Relaxed structures: BeSiCS

A second layer was laid on a sheet of BeSiCS, in different stackings. The atoms and the in-plane lattice relaxed, and the threefold axis kept the layers from sliding.

A sheet of BeSiCS, relaxed in PBE+D3(BJ) (Quantum ESPRESSO):
4
Lattice="3.2122 0 0 -1.6061 2.7819 0 0 0 16.2247" pbc="T T F"
S 0 1.855 6.608
Si 0 0 7.9
C 0 0 9.621
Be 1.606 0.927 9.754

A sheet of BeSiCS, two layers, parallel, S over Be, relaxed in PBE+D3(BJ) (Quantum ESPRESSO):
8
Lattice="3.2164 0 0 -1.6082 2.7855 0 0 0 23.008" pbc="T T F"
S 1.608 0.928 7.057
Si 0 1.857 8.343
C 0 1.857 10.061
Be 0 0 10.233
S 0 0 12.807
Si 1.608 0.928 14.09
C 1.608 0.928 15.811
Be 0 1.857 15.943

A sheet of BeSiCS, two layers, parallel, S over S, relaxed in PBE+D3(BJ) (Quantum ESPRESSO):
8
Lattice="3.2071 0 0 -1.6036 2.7775 0 0 0 22.308" pbc="T T F"
S 1.604 0.926 6.559
Si 0 1.852 7.843
C 0 1.852 9.566
Be 0 0 9.688
S 1.604 0.926 12.609
Si 0 1.852 13.896
C 0 1.852 15.622
Be 0 0 15.763

A sheet of BeSiCS, two layers, turned 180°, S over C, relaxed in PBE+D3(BJ) (Quantum ESPRESSO):
8
Lattice="3.2073 0 0 -1.6037 2.7776 0 0 0 23.008" pbc="T T F"
S 1.604 0.926 6.661
Si 0 1.852 7.947
C 0 1.852 9.671
Be 0 0 9.793
S 0 1.852 13.205
Si 1.604 0.926 14.493
C 1.604 0.926 16.218
Be 0 0 16.357

A sheet of BeSiCS, two layers, turned 180°, S over S, relaxed in PBE+D3(BJ) (Quantum ESPRESSO):
8
Lattice="3.2072 0 0 -1.6036 2.7775 0 0 0 22.308" pbc="T T F"
S 1.604 0.926 6.552
Si 0 1.852 7.835
C 0 1.852 9.559
Be 0 0 9.68
S 1.604 0.926 12.617
Si 0 0 13.903
C 0 0 15.63
Be 0 1.852 15.77
